Relaxed structures: SrTl2SnCl6

One point defect at a time was put into SrTl2SnCl6: Sn-on-Tl antisite (site 1 of 2); Tl vacancy (site 2 of 2); Sr-on-Tl antisite (site 2 of 2). The perfect cell has 30 atoms. Its lattice was held, and the atoms relaxed.

A neutral Tl vacancy (site 2 of 2) in SrTl2SnCl6 (R3), 30-atom cell, spin-polarized, relaxed in HSE06:
29
Lattice="-7.806 0 0 -3.903 6.7602 0 0 0 -19.3914" pbc="T T T"
Tl -0.015 0.005 -19.228
Cl -6.306 2.912 -18.442
Cl -9.964 3.999 -18.441
Cl -7.193 6.625 -18.44
Sr -3.919 2.259 -16.954
Tl -7.822 4.513 -16.039
Cl -5.712 0.484 -15.409
Cl -1.485 1.597 -15.406
Cl -4.562 4.702 -15.413
Sn -0.016 0.005 -13.894
Cl -7.153 2.112 -12.464
Cl -10.23 5.128 -12.471
Cl -6.082 6.285 -12.469
Tl -3.92 2.256 -11.346
Sr -7.823 4.511 -10.862
Cl -4.305 0.007 -9.105
Cl -1.778 3.051 -9.103
Cl -5.676 3.717 -9.104
Sn -3.92 2.26 -7.309
Tl -7.823 4.513 -6.741
Cl -2.506 0.538 -5.554
Cl -6.119 1.897 -5.555
Cl -3.136 4.346 -5.558
Sr -0.016 0.006 -4.14
Tl -3.92 2.258 -3.093
Cl -8.57 2.098 -2.242
Cl -5.356 5.072 -2.243
Cl -9.539 6.367 -2.244
Sn -7.821 4.512 -0.857

A neutral Sr-on-Tl antisite (site 2 of 2) in SrTl2SnCl6 (R3), 30-atom cell, spin-polarized, relaxed in HSE06:
30
Lattice="-7.806 0 0 -3.903 6.7602 0 0 0 -19.3914" pbc="T T T"
Tl 0 0 -18.99
Cl -6.258 2.743 -18.829
Cl -10.108 4.048 -18.829
Cl -7.052 6.73 -18.829
Sr -3.903 2.253 -17.27
Tl -7.806 4.507 -16.547
Sn 0 0 -15.368
Cl -5.072 0.41 -15.373
Cl -1.722 2.163 -15.373
Cl -4.915 4.187 -15.373
Tl -3.903 2.253 -12.781
Cl -6.784 2.171 -11.51
Cl -10.34 4.789 -11.51
Cl -6.295 6.56 -11.51
Sr -7.806 4.507 -10.218
Sr 0 0 -9.923
Cl -8.797 2.385 -8.396
Cl -5.473 4.71 -8.396
Cl -9.148 6.426 -8.396
Sn -3.903 2.253 -7.302
Tl -7.806 4.507 -6.015
Cl -2.592 0.657 -5.57
Cl -5.941 1.916 -5.57
Cl -3.176 4.187 -5.57
Sr 0 0 -4.379
Tl -3.903 2.253 -2.958
Cl -8.465 2.281 -2.721
Cl -5.549 5.049 -2.721
Cl -9.404 6.19 -2.721
Sn -7.806 4.507 -1.239

A neutral Sr-on-Tl antisite (site 2 of 2) in SrTl2SnCl6 (R3), 30-atom cell, spin-polarized, relaxed in PBEsol:
30
Lattice="-7.6743 0 0 -3.8372 6.6462 0 0 0 -18.9609" pbc="T T T"
Cl -6.176 2.677 -18.489
Cl -9.943 4.01 -18.489
Cl -6.905 6.606 -18.489
Sr -3.837 2.215 -16.946
Tl -7.674 4.431 -16.293
Sn 0 0 -15.347
Cl -4.975 0.38 -15.067
Cl -1.679 2.148 -15.067
Cl -4.858 4.118 -15.067
Tl -3.837 2.215 -12.539
Cl -6.531 2.155 -11.068
Cl -10.217 4.579 -11.068
Cl -6.275 6.558 -11.068
Sr -7.674 4.431 -9.815
Sr 0 0 -9.604
Cl -8.589 2.311 -8.014
Cl -5.382 4.698 -8.014
Cl -9.052 6.283 -8.014
Sn -3.837 2.215 -7.202
Tl -7.674 4.431 -5.616
Cl -2.639 0.625 -5.404
Cl -5.813 1.973 -5.404
Cl -3.059 4.048 -5.404
Sr 0 0 -4.47
Tl -3.837 2.215 -2.916
Cl -8.325 2.2 -2.73
Cl -5.417 4.983 -2.73
Cl -9.281 6.11 -2.73
Sn -7.674 4.431 -1.271
Tl 0 0 -0.004

A neutral Sr-on-Tl antisite (site 2 of 2) in SrTl2SnCl6 (R3), 30-atom cell, spin-polarized, relaxed in r2SCAN:
30
Lattice="-7.8192 0 0 -3.9096 6.7716 0 0 0 -18.7608" pbc="T T T"
Tl 0 0 -18.673
Cl -3.158 0.003 -18.345
Cl -6.238 2.733 -18.345
Cl -2.333 4.035 -18.345
Sr -3.91 2.257 -16.739
Tl -7.819 4.514 -16.086
Sn 0 0 -14.949
Cl -5.068 0.379 -14.872
Cl -1.704 2.193 -14.872
Cl -4.957 4.199 -14.872
Tl -3.91 2.257 -12.351
Cl -6.768 2.219 -11.089
Cl -10.333 4.752 -11.089
Cl -6.357 6.573 -11.089
Sr -7.819 4.514 -9.721
Sr 0 0 -9.587
Cl -8.673 2.316 -7.916
Cl -5.489 4.874 -7.916
Cl -9.296 6.353 -7.916
Sn -3.91 2.257 -7.07
Tl -7.819 4.514 -5.524
Cl -2.731 0.653 -5.326
Cl -5.888 2.039 -5.326
Cl -3.11 4.08 -5.326
Sr 0 0 -4.548
Cl -8.447 2.235 -2.737
Tl -3.91 2.257 -2.695
Cl -5.531 5.11 -2.737
Cl -9.479 6.198 -2.737
Sn -7.819 4.514 -1.306
